Relaxed structures: Mo7Cr

In Mo7Cr, one Cr atom in 4 was replaced by Cu or W. All runs used one cell of 32 atoms, in which the atoms and the lattice relaxed.

Mo7Cr (R-3m), relaxed in r2SCAN+rVV10:
{"group": "R-3m", "cell": {"a": 8.792, "c": 10.794}, "sites": [["Cr", "6c", 0, 0, 0.3755], ["Mo", "6c", 0, 0, 0.1274], ["Mo", "18h", 0.0026, 0.5013, 0.3743], ["Mo", "18h", 0.0037, 0.5019, 0.1247]]}

Mo7Cr (R-3m), relaxed in HSE03:
{"group": "R-3m", "cell": {"a": 8.772, "c": 10.775}, "sites": [["Cr", "6c", 0, 0, 0.3749], ["Mo", "6c", 0, 0, 0.128], ["Mo", "18h", 0.0028, 0.5014, 0.3739], ["Mo", "18h", 0.0041, 0.502, 0.1248]]}

Mo7Cr (R-3m), relaxed in HSE06:
{"group": "R-3m", "cell": {"a": 8.77, "c": 10.768}, "sites": [["Cr", "6c", 0, 0, 0.3749], ["Mo", "6c", 0, 0, 0.1281], ["Mo", "18h", 0.0028, 0.5014, 0.3739], ["Mo", "18h", 0.0041, 0.502, 0.1249]]}

Cu substituting for Cr in Mo7Cr (R-3m), 1 in 4, relaxed in r2SCAN:
{"group": "R3m", "cell": {"a": 8.817, "c": 21.64}, "sites": [["Cr", "3a", 0, 0, 0.1892], ["Cr", "3a", 0, 0, 0.3122], ["Cr", "3a", 0, 0, 0.6838], ["Cu", "3a", 0, 0, 0.8074], ["Mo", "3a", 0, 0, 0.0631], ["Mo", "3a", 0, 0, 0.4361], ["Mo", "3a", 0, 0, 0.5637], ["Mo", "3a", 0, 0, 0.9379], ["Mo", "9b", 0.0022, 0.5011, 0.1881], ["Mo", "9b", 0.0028, 0.5014, 0.313], ["Mo", "9b", 0.0031, 0.5015, 0.8131], ["Mo", "9b", 0.0052, 0.5026, 0.938], ["Mo", "9b", 0.1673, 0.3345, 0.8955], ["Mo", "9b", 0.1686, 0.3373, 0.7707], ["Mo", "9b", 0.169, 0.338, 0.0205], ["Mo", "9b", 0.17, 0.3399, 0.3966]]}

Cu substituting for Cr in Mo7Cr (R-3m), 1 in 4, relaxed in PBEsol:
{"group": "R3m", "cell": {"a": 8.76, "c": 21.494}, "sites": [["Cr", "3a", 0, 0, 0.1892], ["Cr", "3a", 0, 0, 0.3123], ["Cr", "3a", 0, 0, 0.6836], ["Cu", "3a", 0, 0, 0.8067], ["Mo", "3a", 0, 0, 0.063], ["Mo", "3a", 0, 0, 0.4362], ["Mo", "3a", 0, 0, 0.5636], ["Mo", "3a", 0, 0, 0.9378], ["Mo", "9b", 0.0018, 0.5009, 0.1882], ["Mo", "9b", 0.0028, 0.5014, 0.313], ["Mo", "9b", 0.003, 0.5015, 0.8131], ["Mo", "9b", 0.0052, 0.5026, 0.938], ["Mo", "9b", 0.1673, 0.3347, 0.8956], ["Mo", "9b", 0.1687, 0.3374, 0.7708], ["Mo", "9b", 0.169, 0.338, 0.0205], ["Mo", "9b", 0.17, 0.34, 0.3967]]}

Cu substituting for Cr in Mo7Cr (R-3m), 1 in 4, relaxed in r2SCAN+rVV10:
{"group": "R3m", "cell": {"a": 8.797, "c": 21.589}, "sites": [["Cr", "3a", 0, 0, 0.1892], ["Cr", "3a", 0, 0, 0.3122], ["Cr", "3a", 0, 0, 0.684], ["Cu", "3a", 0, 0, 0.8075], ["Mo", "3a", 0, 0, 0.0631], ["Mo", "3a", 0, 0, 0.4361], ["Mo", "3a", 0, 0, 0.5637], ["Mo", "3a", 0, 0, 0.9378], ["Mo", "9b", 0.002, 0.501, 0.1881], ["Mo", "9b", 0.0028, 0.5014, 0.313], ["Mo", "9b", 0.0031, 0.5015, 0.8131], ["Mo", "9b", 0.0052, 0.5026, 0.938], ["Mo", "9b", 0.1672, 0.3344, 0.8955], ["Mo", "9b", 0.1686, 0.3371, 0.7707], ["Mo", "9b", 0.169, 0.338, 0.0205], ["Mo", "9b", 0.1701, 0.3401, 0.3966]]}

Cu substituting for Cr in Mo7Cr (R-3m), 1 in 4, relaxed in HSE03:
{"group": "R3m", "cell": {"a": 8.778, "c": 21.562}, "sites": [["Cr", "3a", 0, 0, 0.1893], ["Cr", "3a", 0, 0, 0.3122], ["Cr", "3a", 0, 0, 0.6838], ["Cu", "3a", 0, 0, 0.808], ["Mo", "3a", 0, 0, 0.0633], ["Mo", "3a", 0, 0, 0.4358], ["Mo", "3a", 0, 0, 0.5639], ["Mo", "3a", 0, 0, 0.9381], ["Mo", "9b", 0.003, 0.5015, 0.313], ["Mo", "9b", 0.003, 0.5015, 0.1881], ["Mo", "9b", 0.0034, 0.5017, 0.8132], ["Mo", "9b", 0.0055, 0.5027, 0.9381], ["Mo", "9b", 0.1674, 0.3348, 0.8955], ["Mo", "9b", 0.169, 0.3381, 0.7705], ["Mo", "9b", 0.1692, 0.3385, 0.0203], ["Mo", "9b", 0.17, 0.3401, 0.3965]]}

Cu substituting for Cr in Mo7Cr (R-3m), 1 in 4, relaxed in HSE06:
{"group": "R3m", "cell": {"a": 8.774, "c": 21.554}, "sites": [["Cr", "3a", 0, 0, 0.1893], ["Cr", "3a", 0, 0, 0.3122], ["Cr", "3a", 0, 0, 0.6839], ["Cu", "3a", 0, 0, 0.8081], ["Mo", "3a", 0, 0, 0.0633], ["Mo", "3a", 0, 0, 0.4357], ["Mo", "3a", 0, 0, 0.5639], ["Mo", "3a", 0, 0, 0.938], ["Mo", "9b", 0.003, 0.5015, 0.313], ["Mo", "9b", 0.003, 0.5015, 0.1881], ["Mo", "9b", 0.0034, 0.5017, 0.8132], ["Mo", "9b", 0.0055, 0.5027, 0.938], ["Mo", "9b", 0.1674, 0.3348, 0.8955], ["Mo", "9b", 0.169, 0.3381, 0.7705], ["Mo", "9b", 0.1692, 0.3385, 0.0203], ["Mo", "9b", 0.17, 0.3401, 0.3966]]}

W substituting for Cr in Mo7Cr (R-3m), 1 in 4, relaxed in r2SCAN:
{"group": "R3m", "cell": {"a": 8.842, "c": 21.68}, "sites": [["Cr", "3a", 0, 0, 0.1884], ["Cr", "3a", 0, 0, 0.3119], ["Cr", "3a", 0, 0, 0.6872], ["Mo", "3a", 0, 0, 0.0635], ["Mo", "3a", 0, 0, 0.4362], ["Mo", "3a", 0, 0, 0.5638], ["Mo", "3a", 0, 0, 0.9377], ["Mo", "9b", 0.001, 0.5005, 0.1876], ["Mo", "9b", 0.0025, 0.5012, 0.8128], ["Mo", "9b", 0.0027, 0.5013, 0.3128], ["Mo", "9b", 0.0037, 0.5019, 0.9378], ["Mo", "9b", 0.167, 0.3339, 0.7707], ["Mo", "9b", 0.1672, 0.3345, 0.3952], ["Mo", "9b", 0.1683, 0.3366, 0.0204], ["Mo", "9b", 0.1692, 0.3385, 0.8959], ["W", "3a", 0, 0, 0.8116]]}

W substituting for Cr in Mo7Cr (R-3m), 1 in 4, relaxed in PBEsol:
{"group": "R3m", "cell": {"a": 8.784, "c": 21.535}, "sites": [["Cr", "3a", 0, 0, 0.1883], ["Cr", "3a", 0, 0, 0.3119], ["Cr", "3a", 0, 0, 0.6872], ["Mo", "3a", 0, 0, 0.0634], ["Mo", "3a", 0, 0, 0.4363], ["Mo", "3a", 0, 0, 0.5637], ["Mo", "3a", 0, 0, 0.9377], ["Mo", "9b", 0.0009, 0.5005, 0.1876], ["Mo", "9b", 0.0024, 0.5012, 0.8128], ["Mo", "9b", 0.0027, 0.5013, 0.3128], ["Mo", "9b", 0.0036, 0.5018, 0.9378], ["Mo", "9b", 0.167, 0.334, 0.7707], ["Mo", "9b", 0.1672, 0.3344, 0.3952], ["Mo", "9b", 0.1682, 0.3365, 0.0204], ["Mo", "9b", 0.1693, 0.3385, 0.896], ["W", "3a", 0, 0, 0.8116]]}

W substituting for Cr in Mo7Cr (R-3m), 1 in 4, relaxed in r2SCAN+rVV10:
{"group": "R3m", "cell": {"a": 8.822, "c": 21.629}, "sites": [["Cr", "3a", 0, 0, 0.1884], ["Cr", "3a", 0, 0, 0.3119], ["Cr", "3a", 0, 0, 0.6872], ["Mo", "3a", 0, 0, 0.0635], ["Mo", "3a", 0, 0, 0.4362], ["Mo", "3a", 0, 0, 0.5638], ["Mo", "3a", 0, 0, 0.9377], ["Mo", "9b", 0.0009, 0.5005, 0.1876], ["Mo", "9b", 0.0025, 0.5013, 0.8128], ["Mo", "9b", 0.0027, 0.5014, 0.3128], ["Mo", "9b", 0.0037, 0.5019, 0.9378], ["Mo", "9b", 0.167, 0.334, 0.7707], ["Mo", "9b", 0.1673, 0.3345, 0.3952], ["Mo", "9b", 0.1683, 0.3366, 0.0204], ["Mo", "9b", 0.1692, 0.3384, 0.8959], ["W", "3a", 0, 0, 0.8116]]}

W substituting for Cr in Mo7Cr (R-3m), 1 in 4, relaxed in HSE03:
{"group": "R3m", "cell": {"a": 8.803, "c": 21.587}, "sites": [["Cr", "3a", 0, 0, 0.1884], ["Cr", "3a", 0, 0, 0.3119], ["Cr", "3a", 0, 0, 0.6871], ["Mo", "3a", 0, 0, 0.0636], ["Mo", "3a", 0, 0, 0.436], ["Mo", "3a", 0, 0, 0.5639], ["Mo", "3a", 0, 0, 0.9378], ["Mo", "9b", 0.0013, 0.5007, 0.1876], ["Mo", "9b", 0.0028, 0.5014, 0.8129], ["Mo", "9b", 0.0029, 0.5015, 0.3129], ["Mo", "9b", 0.0041, 0.5021, 0.9379], ["Mo", "9b", 0.1672, 0.3343, 0.7706], ["Mo", "9b", 0.1674, 0.3348, 0.3952], ["Mo", "9b", 0.1685, 0.3371, 0.0203], ["Mo", "9b", 0.1693, 0.3386, 0.8959], ["W", "3a", 0, 0, 0.8115]]}

W substituting for Cr in Mo7Cr (R-3m), 1 in 4, relaxed in HSE06:
{"group": "R3m", "cell": {"a": 8.801, "c": 21.575}, "sites": [["Cr", "3a", 0, 0, 0.1884], ["Cr", "3a", 0, 0, 0.3119], ["Cr", "3a", 0, 0, 0.687], ["Mo", "3a", 0, 0, 0.0636], ["Mo", "3a", 0, 0, 0.436], ["Mo", "3a", 0, 0, 0.564], ["Mo", "3a", 0, 0, 0.9378], ["Mo", "9b", 0.0013, 0.5007, 0.1876], ["Mo", "9b", 0.0028, 0.5014, 0.8129], ["Mo", "9b", 0.003, 0.5015, 0.3129], ["Mo", "9b", 0.0042, 0.5021, 0.9379], ["Mo", "9b", 0.1672, 0.3343, 0.7705], ["Mo", "9b", 0.1674, 0.3348, 0.3952], ["Mo", "9b", 0.1685, 0.3371, 0.0203], ["Mo", "9b", 0.1693, 0.3386, 0.8959], ["W", "3a", 0, 0, 0.8115]]}
